Relaxed structures: ZrTaB2

The amount of Cl in ZrTaB2 was varied, by putting it in place of one B atom in cells of 28, 16 and 8 atoms. In each cell the atoms and the lattice relaxed.

Cl substituting for B in ZrTaB2 (R-3m), 7.14% Cl, relaxed in PBE (VASP):
{"group": "R3", "cell": {"a": 8.914, "c": 16.553}, "sites": [["B", "3a", 0, 0, 0.7448], ["B", "9b", 0.0476, 0.2384, 0.9222], ["B", "9b", 0.0505, 0.2372, 0.4096], ["B", "9b", 0.1416, 0.7122, 0.2552], ["B", "9b", 0.1479, 0.7183, 0.7469], ["Cl", "3a", 0, 0, 0.2521], ["Ta", "3a", 0, 0, 0], ["Ta", "9b", 0.0461, 0.2372, 0.6666], ["Ta", "9b", 0.1291, 0.7179, 0.0041], ["Zr", "3a", 0, 0, 0.4992], ["Zr", "9b", 0.0509, 0.2485, 0.1634], ["Zr", "9b", 0.1436, 0.7143, 0.5]]}

Cl substituting for B in ZrTaB2 (R-3m), 12.5% Cl, relaxed in PBE (VASP):
{"group": "R3m", "cell": {"a": 6.776, "c": 16.632}, "sites": [["B", "3a", 0, 0, 0.7462], ["B", "9b", 0.0002, 0.5001, 0.7447], ["B", "9b", 0.0007, 0.5003, 0.2554], ["Cl", "3a", 0, 0, 0.2532], ["Ta", "3a", 0, 0, 0], ["Ta", "9b", 0.1772, 0.3543, 0.3372], ["Zr", "3a", 0, 0, 0.4992], ["Zr", "9b", 0.0114, 0.5057, 0.4965]]}

Cl substituting for B in ZrTaB2 (R-3m), 25% Cl, relaxed in PBE (VASP):
8
Lattice="1.6959 -2.9374 0 -1.6959 -2.9374 0 1.6959 0.9791 -12.4813" pbc="T T T"
Ta 0 -1.958 -12.321
B 1.696 -0.979 -11.083
Zr 1.696 -2.937 -9.655
B 0 -1.958 -8.091
Ta 1.696 -0.979 -7.133
Cl 1.696 -2.937 -4.304
Zr 0 -1.958 -2.42
B 0 -3.917 -1.158
